Relaxed structures: TiRh5Ga4

Films of TiRh5Ga4 were cut with (110) or (101) faces. Each has the bulk's composition, and bare surfaces. Indices refer to the conventional cell of the ordered crystal (P4/mmm). On the cubic axes of the simpler crystal in which Ti and Ga aren't told apart, (110) is of the type {110} and (101) is of the type {510}. The in-plane lattice was held at the bulk's, and all atoms relaxed.

TiRh5Ga4 (P4/mmm), relaxed in r2SCAN+D3(BJ)-ATM:
{"group": "P4/mmm", "cell": {"a": 2.944, "c": 15.779}, "sites": [["Ga", "2g", 0, 0, 0.2065], ["Ga", "2g", 0, 0, 0.4027], ["Rh", "1d", 0.5, 0.5, 0.5], ["Rh", "2h", 0.5, 0.5, 0.1096], ["Rh", "2h", 0.5, 0.5, 0.3073], ["Ti", "1a", 0, 0, 0]]}

The (110) surface of TiRh5Ga4 (P4/mmm), 8.3 Å film, relaxed in r2SCAN+D3(BJ)-ATM:
40
Lattice="15.7792 0 0 0 4.1635 0 0 0 19.2293" pbc="T T F"
Ga 3.116 2.082 6.228
Ga 12.663 2.082 6.228
Ti 0 2.082 6.27
Ga 6.281 2.082 6.401
Ga 9.498 2.082 6.401
Rh 1.581 0 6.57
Rh 4.691 0 6.583
Rh 7.89 0 6.594
Rh 11.088 0 6.583
Rh 14.198 0 6.57
Ti 0 0 8.502
Ga 3.165 0 8.563
Ga 6.3 0 8.555
Ga 9.479 0 8.555
Ga 12.614 0 8.563
Rh 1.535 2.082 8.565
Rh 4.723 2.082 8.616
Rh 7.89 2.082 8.628
Rh 11.056 2.082 8.616
Rh 14.244 2.082 8.565
Rh 4.723 0 10.613
Rh 7.89 0 10.601
Rh 11.056 0 10.613
Rh 1.535 0 10.664
Rh 14.244 0 10.664
Ti 0 2.082 10.727
Ga 3.165 2.082 10.666
Ga 6.3 2.082 10.675
Ga 9.479 2.082 10.675
Ga 12.614 2.082 10.666
Rh 4.691 2.082 12.647
Rh 7.89 2.082 12.636
Rh 11.088 2.082 12.647
Rh 1.581 2.082 12.66
Rh 14.198 2.082 12.66
Ga 6.281 0 12.828
Ga 9.498 0 12.828
Ti 0 0 12.959
Ga 3.116 0 13.001
Ga 12.663 0 13.001

The (101) surface of TiRh5Ga4 (P4/mmm), 11.5 Å film, relaxed in r2SCAN:
40
Lattice="16.0886 0 0 0 2.9515 0 0 0 23.9857" pbc="T T F"
Rh 1.204 1.476 6.566
Ga 9.442 0 6.676
Ga 12.711 0 6.859
Rh 4.503 1.476 7.244
Ti 15.522 0 7.319
Rh 7.81 1.476 7.795
Ga 2.689 0 8.05
Rh 10.928 1.476 8.135
Ga 5.87 0 8.668
Rh 13.832 1.476 8.797
Rh 0.729 1.476 9.283
Ga 8.924 0 9.48
Ga 11.977 0 9.974
Rh 3.869 1.476 9.977
Ti 15.051 0 10.468
Rh 6.983 1.476 10.566
Ga 2.047 0 11.003
Rh 10.149 1.476 11.148
Ga 5.152 0 11.661
Rh 13.178 1.476 11.779
Rh 0.228 1.476 12.207
Ga 8.254 0 12.325
Rh 3.257 1.476 12.838
Ga 11.359 0 12.983
Rh 6.423 1.476 13.42
Ti 14.444 0 13.518
Ga 1.429 0 14.011
Rh 9.537 1.476 14.009
Ga 4.481 0 14.506
Rh 12.677 1.476 14.703
Rh 15.663 1.476 15.188
Ga 7.536 0 15.318
Ga 10.717 0 15.936
Rh 2.478 1.476 15.851
Rh 5.596 1.476 16.19
Ti 13.973 0 16.666
Rh 8.903 1.476 16.741
Ga 0.695 0 17.127
Ga 3.964 0 17.31
Rh 12.202 1.476 17.42

The (101) surface of TiRh5Ga4 (P4/mmm), 11.5 Å film, relaxed in PBEsol:
40
Lattice="16.0797 0 0 0 2.9365 0 0 0 23.9857" pbc="T T F"
Rh 1.21 1.468 6.609
Ga 9.408 0 6.69
Ga 12.667 0 6.898
Rh 4.486 1.468 7.263
Ti 15.523 0 7.359
Rh 7.774 1.468 7.813
Ga 2.681 0 8.085
Rh 10.886 1.468 8.171
Ga 5.847 0 8.692
Rh 13.803 1.468 8.805
Rh 0.708 1.468 9.298
Ga 8.913 0 9.49
Ga 11.968 0 9.991
Rh 3.865 1.468 9.991
Ti 15.028 0 10.474
Rh 6.98 1.468 10.573
Ga 2.039 0 11.008
Rh 10.151 1.468 11.156
Ga 5.149 0 11.667
Rh 13.177 1.468 11.783
Rh 0.222 1.468 12.202
Ga 8.249 0 12.319
Rh 3.248 1.468 12.829
Ga 11.359 0 12.978
Rh 6.418 1.468 13.413
Ti 14.45 0 13.512
Ga 1.431 0 13.995
Rh 9.533 1.468 13.995
Ga 4.485 0 14.496
Rh 12.69 1.468 14.688
Rh 15.675 1.468 15.181
Ga 7.552 0 15.293
Rh 2.513 1.468 15.815
Ga 10.717 0 15.901
Rh 5.625 1.468 16.172
Ti 13.955 0 16.627
Rh 8.912 1.468 16.723
Ga 0.731 0 17.088
Ga 3.99 0 17.296
Rh 12.188 1.468 17.377

The (101) surface of TiRh5Ga4 (P4/mmm), 11.5 Å film, relaxed in r2SCAN+D3(BJ)-ATM:
40
Lattice="16.0515 0 0 0 2.944 0 0 0 23.9857" pbc="T T F"
Rh 1.205 1.472 6.58
Ga 9.414 0 6.679
Ga 12.678 0 6.876
Rh 4.492 1.472 7.247
Ti 15.486 0 7.335
Rh 7.779 1.472 7.797
Ga 2.683 0 8.066
Rh 10.892 1.472 8.148
Ga 5.849 0 8.677
Rh 13.794 1.472 8.811
Rh 0.729 1.472 9.293
Ga 8.9 0 9.477
Ga 11.943 0 9.981
Rh 3.868 1.472 9.981
Ti 15.016 0 10.478
Rh 6.969 1.472 10.567
Ga 2.048 0 11.008
Rh 10.115 1.472 11.149
Ga 5.144 0 11.664
Rh 13.137 1.472 11.777
Rh 0.238 1.472 12.209
Ga 8.231 0 12.321
Rh 3.26 1.472 12.837
Ga 11.327 0 12.978
Rh 6.406 1.472 13.419
Ti 14.41 0 13.508
Ga 1.432 0 14.004
Rh 9.507 1.472 14.004
Ga 4.475 0 14.509
Rh 12.645 1.472 14.693
Rh 15.632 1.472 15.175
Ga 7.526 0 15.308
Rh 2.483 1.472 15.837
Ga 10.692 0 15.92
Rh 5.596 1.472 16.189
Ti 13.941 0 16.65
Rh 8.882 1.472 16.738
Ga 0.697 0 17.11
Ga 3.961 0 17.306
Rh 12.17 1.472 17.405
